Crystal record: KNa4AgSb2 (R-3m)

This crystal was built from K5CuSb2 (R-3m) by replacing 80% of the K by Na in an ordered pattern, then replacing Cu by Ag.

Method
GPAW relaxed the cell in PBEsol, with GPAW's PBE PAW data sets, plane waves to 550 eV, Gaussian smearing of 0.02 eV. That geometry also served for the hybrid HSE03 (VASP). A copy was also relaxed with the machine-learned potential SevenNet-0+D3(BJ).

Computing times, on virtual CPUs of a shared server
Method | k-points | One run
PBEsol (GPAW) | 6×6×6 | 3.2 min on 8 CPUs
r2SCAN (VASP) | 6×6×6 | not given
HSE03 (VASP) | 3×3×3 | not given
SevenNet-0+D3(BJ) | n/a | under 1 s on 1 CPU
One run is the wall time to compute the 8-atom cell from scratch, at fixed geometry with those k-points, plus any analysis of its bands, orbitals and charges, which differs between methods.

The HSE03 k-mesh misses a band edge, which was reached by a step of 0.41 eV along the PBEsol bands. In PBEsol, the conduction edge lies off the points of symmetry and was only roughly located, which at times puts the electron mass 10% or more off.

Properties
Property | Method and value
Band gap (eV) | PBEsol gives 0.56, HSE03 gives 0.92
Formation energy (eV/atom) | PBEsol gives −0.373, SevenNet-0+D3(BJ) gives −0.402
Volume per atom (Å³) | PBEsol gives 29.03, SevenNet-0+D3(BJ) gives 27.48
Bulk modulus (GPa) | SevenNet-0+D3(BJ) gives 22
Harmonic-mean electron mass (m_e) | PBEsol gives 0.499
Harmonic-mean hole mass (m_e) | PBEsol gives 0.37

In PBEsol the gap is indirect; the valence edge is mainly Sb p; the conduction edge is mainly Ag p, Sb p and Na s. Local-orbital PBE+D3(BJ) in the program CP2K has no result, as its relaxation didn't settle in 14 steps.

Stability
At 0 K, SevenNet-0+D3(BJ) finds a vibration that is very soft or unstable.

Structure
The crystal is trigonal (R-3m). Its primitive cell in POSCAR format:
KNa4AgSb2
1.0
-5.3369 0 0
2.6684 -4.6219 0
2.6684 1.5406 9.4155
K Na Ag Sb
1 4 1 2
Direct
0 0.5 0.5
0.7514 0.3757 0.1271
0.2486 0.6243 0.8729
0.4584 0.2292 0.6876
0.5416 0.7708 0.3124
0 0 0
0.1862 0.0931 0.2792
0.8138 0.9069 0.7208